Relaxed structures: SrLaNi10

In SrLaNi10, one Ni atom in 20 (site 3 of 5) was replaced by Al, Co or Ag. All runs used one cell of 24 atoms, in which the atoms and the lattice relaxed.

SrLaNi10 (Pmmm), spin-polarized, relaxed in PBEsol:
{"group": "Pmmm", "cell": {"a": 3.899, "b": 4.944, "c": 8.557}, "sites": [["La", "1g", 0, 0.5, 0.5], ["Ni", "1d", 0.5, 0, 0.5], ["Ni", "1f", 0.5, 0.5, 0], ["Ni", "2q", 0, 0, 0.3368], ["Ni", "2r", 0, 0.5, 0.1709], ["Ni", "4v", 0.5, 0.2512, 0.252], ["Sr", "1a", 0, 0, 0]]}

SrLaNi10 (Pmmm), spin-polarized, relaxed in r2SCAN (doubtful):
{"group": "Pmmm", "cell": {"a": 3.916, "b": 4.99, "c": 8.635}, "sites": [["La", "1g", 0, 0.5, 0.5], ["Ni", "1d", 0.5, 0, 0.5], ["Ni", "1f", 0.5, 0.5, 0], ["Ni", "2q", 0, 0, 0.3364], ["Ni", "2r", 0, 0.5, 0.1703], ["Ni", "4v", 0.5, 0.2511, 0.252], ["Sr", "1a", 0, 0, 0]]}

Al substituting for Ni (site 3 of 5) in SrLaNi10 (Pmmm), 1 in 20, spin-polarized, relaxed in PBEsol:
{"group": "Fmm2", "cell": {"a": 7.78, "b": 9.971, "c": 17.221}, "sites": [["Al", "4a", 0, 0, 0.8372], ["La", "8c", 0, 0.2421, 0.2462], ["Ni", "4a", 0, 0, 0.1699], ["Ni", "4a", 0, 0, 0.3301], ["Ni", "4a", 0, 0, 0.6685], ["Ni", "8b", 0.25, 0.25, 0.4997], ["Ni", "8c", 0, 0.2419, 0.9139], ["Ni", "8c", 0, 0.247, 0.5841], ["Ni", "8d", 0.2466, 0, 0.7501], ["Ni", "16e", 0.2456, 0.1264, 0.3739], ["Ni", "16e", 0.2499, 0.1258, 0.6262], ["Sr", "4a", 0, 0, 0.0072], ["Sr", "4a", 0, 0, 0.4989]]}

Al substituting for Ni (site 3 of 5) in SrLaNi10 (Pmmm), 1 in 20, spin-polarized, relaxed in r2SCAN (doubtful):
{"group": "Fmm2", "cell": {"a": 7.807, "b": 10.059, "c": 17.39}, "sites": [["Al", "4a", 0, 0, 0.8361], ["La", "8c", 0, 0.2412, 0.246], ["Ni", "4a", 0, 0, 0.1693], ["Ni", "4a", 0, 0, 0.3318], ["Ni", "4a", 0, 0, 0.6705], ["Ni", "8b", 0.25, 0.25, 0.4997], ["Ni", "8c", 0, 0.2431, 0.9132], ["Ni", "8c", 0, 0.248, 0.5838], ["Ni", "8d", 0.2483, 0, 0.7503], ["Ni", "16e", 0.2467, 0.1262, 0.3741], ["Ni", "16e", 0.2491, 0.1256, 0.626], ["Sr", "4a", 0, 0, 0.0066], ["Sr", "4a", 0, 0, 0.4996]]}

Co substituting for Ni (site 3 of 5) in SrLaNi10 (Pmmm), 1 in 20, spin-polarized, relaxed in PBEsol:
{"group": "Fmm2", "cell": {"a": 7.779, "b": 9.91, "c": 17.14}, "sites": [["Co", "4a", 0, 0, 0.824], ["La", "8c", 0, 0.2435, 0.2494], ["Ni", "4a", 0, 0, 0.1616], ["Ni", "4a", 0, 0, 0.3388], ["Ni", "4a", 0, 0, 0.6756], ["Ni", "8b", 0.25, 0.25, 0.4999], ["Ni", "8c", 0, 0.2441, 0.0851], ["Ni", "8c", 0, 0.2444, 0.4146], ["Ni", "8d", 0.2424, 0, 0.2504], ["Ni", "16e", 0.2447, 0.1255, 0.8738], ["Ni", "16e", 0.246, 0.1257, 0.6262], ["Sr", "4a", 0, 0, 0.5038], ["Sr", "4a", 0, 0, 0.9971]]}

Ag substituting for Ni (site 3 of 5) in SrLaNi10 (Pmmm), 1 in 20, spin-polarized, relaxed in PBEsol:
{"group": "Fmm2", "cell": {"a": 7.871, "b": 9.985, "c": 17.209}, "sites": [["Ag", "4a", 0, 0, 0.8356], ["La", "8c", 0, 0.2445, 0.2471], ["Ni", "4a", 0, 0, 0.1664], ["Ni", "4a", 0, 0, 0.3311], ["Ni", "4a", 0, 0, 0.6675], ["Ni", "8b", 0.25, 0.25, 0.0005], ["Ni", "8c", 0, 0.2456, 0.9167], ["Ni", "8c", 0, 0.2491, 0.5846], ["Ni", "8d", 0.2433, 0, 0.2478], ["Ni", "16e", 0.2385, 0.1292, 0.3748], ["Ni", "16e", 0.2492, 0.126, 0.6257], ["Sr", "4a", 0, 0, 0.004], ["Sr", "4a", 0, 0, 0.5]]}

Ag substituting for Ni (site 3 of 5) in SrLaNi10 (Pmmm), 1 in 20, spin-polarized, relaxed in r2SCAN:
{"group": "Fmm2", "cell": {"a": 7.901, "b": 10.079, "c": 17.377}, "sites": [["Ag", "4a", 0, 0, 0.8355], ["La", "8c", 0, 0.2444, 0.2469], ["Ni", "4a", 0, 0, 0.166], ["Ni", "4a", 0, 0, 0.3319], ["Ni", "4a", 0, 0, 0.6675], ["Ni", "8b", 0.25, 0.25, 0.0005], ["Ni", "8c", 0, 0.2464, 0.9169], ["Ni", "8c", 0, 0.2495, 0.5842], ["Ni", "8d", 0.2424, 0, 0.2477], ["Ni", "16e", 0.2385, 0.1295, 0.375], ["Ni", "16e", 0.2492, 0.1261, 0.6257], ["Sr", "4a", 0, 0, 0.0037], ["Sr", "4a", 0, 0, 0.5003]]}
